Relaxed structures: W2Se3Te

Sheets with different numbers of (001) layers were taken from layered W2Se3Te, stacked as in the bulk. Indices refer to the conventional cell of the ordered crystal (Pmc21). On the hexagonal axes of the simpler crystal in which Se and Te aren't told apart, (001) is of the type {0001}. Each sheet stands free in vacuum, and its atoms and in-plane lattice relaxed.

W2Se3Te (Pmc21), relaxed in LDA (SIESTA):
{"group": "Pmc2_1", "cell": {"a": 3.331, "b": 5.755, "c": 13.11}, "sites": [["Se", "2a", 0, 0.3345, 0.8789], ["Se", "2b", 0.5, 0.1652, 0.3813], ["Se", "2b", 0.5, 0.1657, 0.125], ["Te", "2a", 0, 0.3356, 0.6085], ["W", "2a", 0, 0.3281, 0.2532], ["W", "2b", 0.5, 0.1645, 0.7531]]}

A sheet of W2Se3Te (Pmc21), 1 layer, relaxed in PBE+D3(BJ) (VASP):
6
Lattice="3.3419 0 0 0 5.7744 0 0 0 16.5754" pbc="T T F"
Te 0 1.932 6.495
Se 1.671 4.817 6.727
W 1.671 0.946 8.399
W 0 3.877 8.395
Se 0 1.935 10.04
Se 1.671 4.811 10.08

A sheet of W2Se3Te (Pmc21), 1 layer, relaxed in LDA (SIESTA):
6
Lattice="3.3306 0 0 0 5.754 0 0 0 16.5754" pbc="T T F"
Te 0 1.926 6.495
Se 1.665 4.8 6.722
W 1.665 0.943 8.398
W 0 3.863 8.394
Se 0 1.928 10.043
Se 1.665 4.793 10.083

A sheet of W2Se3Te (Pmc21), 2 layers, relaxed in PBE+D3(BJ) (VASP):
12
Lattice="3.3384 0 0 0 5.7689 0 0 0 23.1424" pbc="T T F"
Te 0 1.933 6.484
Se 1.669 4.811 6.72
W 1.669 0.949 8.387
W 0 3.871 8.39
Se 0 1.927 10.035
Se 1.669 4.814 10.068
Te 0 3.838 13.08
Se 1.669 0.956 13.293
W 0 1.89 14.97
W 1.669 4.827 14.976
Se 0 3.833 16.615
Se 1.669 0.964 16.656

A sheet of W2Se3Te (Pmc21), 2 layers, relaxed in LDA (SIESTA):
12
Lattice="3.3306 0 0 0 5.7543 0 0 0 23.1424" pbc="T T F"
Te 0 1.931 6.506
Se 1.665 4.802 6.737
W 1.665 0.949 8.407
W 0 3.864 8.41
Se 0 1.924 10.059
Se 1.665 4.805 10.091
Te 0 3.825 13.062
Se 1.665 0.951 13.267
W 0 1.883 14.947
W 1.665 4.812 14.954
Se 1.665 0.959 16.637
Se 0 3.821 16.598
